Relaxed structures: Sc3S4

In Sc3S4, every Sc atom was replaced by Al, In or La. Each began in the structure of Sc3S4, and the atoms and the lattice relaxed within its symmetry.

Sc3S4 (Cmmm), relaxed in PBEsol (VASP):
{"group": "Cmmm", "cell": {"a": 7.31, "b": 10.12, "c": 3.632}, "sites": [["S", "4h", 0.246, 0, 0.5], ["S", "4i", 0, 0.2549, 0], ["Sc", "2a", 0, 0, 0], ["Sc", "4f", 0.25, 0.25, 0.5]]}

Sc3S4 (Cmmm), relaxed in r2SCAN-L (VASP):
{"group": "Cmmm", "cell": {"a": 7.382, "b": 10.214, "c": 3.67}, "sites": [["S", "4h", 0.2431, 0, 0.5], ["S", "4i", 0, 0.2532, 0], ["Sc", "2a", 0, 0, 0], ["Sc", "4f", 0.25, 0.25, 0.5]]}

Al3S4 (Cmmm), relaxed in PBEsol (VASP):
{"group": "Cmmm", "cell": {"a": 7.117, "b": 9.773, "c": 3.489}, "sites": [["Al", "2a", 0, 0, 0], ["Al", "4f", 0.25, 0.25, 0.5], ["S", "4h", 0.2336, 0, 0.5], ["S", "4i", 0, 0.2472, 0]]}

In3S4 (Cmmm), relaxed in PBEsol (VASP):
{"group": "Cmmm", "cell": {"a": 7.748, "b": 10.597, "c": 3.801}, "sites": [["In", "2a", 0, 0, 0], ["In", "4f", 0.25, 0.25, 0.5], ["S", "4h", 0.2333, 0, 0.5], ["S", "4i", 0, 0.249, 0]]}

In3S4 (Cmmm), relaxed in r2SCAN-L (VASP):
{"group": "Cmmm", "cell": {"a": 7.812, "b": 10.676, "c": 3.834}, "sites": [["In", "2a", 0, 0, 0], ["In", "4f", 0.25, 0.25, 0.5], ["S", "4h", 0.232, 0, 0.5], ["S", "4i", 0, 0.2484, 0]]}

In3S4 (Cmmm), relaxed in LDA (SIESTA):
{"group": "Cmmm", "cell": {"a": 7.691, "b": 10.56, "c": 3.791}, "sites": [["In", "2a", 0, 0, 0], ["In", "4f", 0.25, 0.25, 0.5], ["S", "4h", 0.2355, 0, 0.5], ["S", "4i", 0, 0.2501, 0]]}

La3S4 (Cmmm), relaxed in r2SCAN (VASP):
{"group": "Cmmm", "cell": {"a": 8.326, "b": 11.652, "c": 4.218}, "sites": [["La", "2a", 0, 0, 0], ["La", "4f", 0.25, 0.25, 0.5], ["S", "4h", 0.2341, 0, 0.5], ["S", "4i", 0, 0.2488, 0]]}

La3S4 (Cmmm), relaxed in PBEsol (VASP):
{"group": "Cmmm", "cell": {"a": 8.212, "b": 11.502, "c": 4.162}, "sites": [["La", "2a", 0, 0, 0], ["La", "4f", 0.25, 0.25, 0.5], ["S", "4h", 0.2357, 0, 0.5], ["S", "4i", 0, 0.2498, 0]]}

In3S4 (Cmmm), held on the lattice of Sc3S4, relaxed in r2SCAN (VASP):
{"group": "Cmmm", "cell": {"a": 7.412, "b": 10.256, "c": 3.684}, "sites": [["In", "2a", 0, 0, 0], ["In", "4f", 0.25, 0.25, 0.5], ["S", "4h", 0.2455, 0, 0.5], ["S", "4i", 0, 0.2559, 0]]}

In3S4 (Cmmm), held on the lattice of Sc3S4, relaxed in PBEsol (VASP):
{"group": "Cmmm", "cell": {"a": 7.31, "b": 10.12, "c": 3.632}, "sites": [["In", "2a", 0, 0, 0], ["In", "4f", 0.25, 0.25, 0.5], ["S", "4h", 0.2498, 0.5, 0.5], ["S", "4i", 0, 0.259, 0]]}
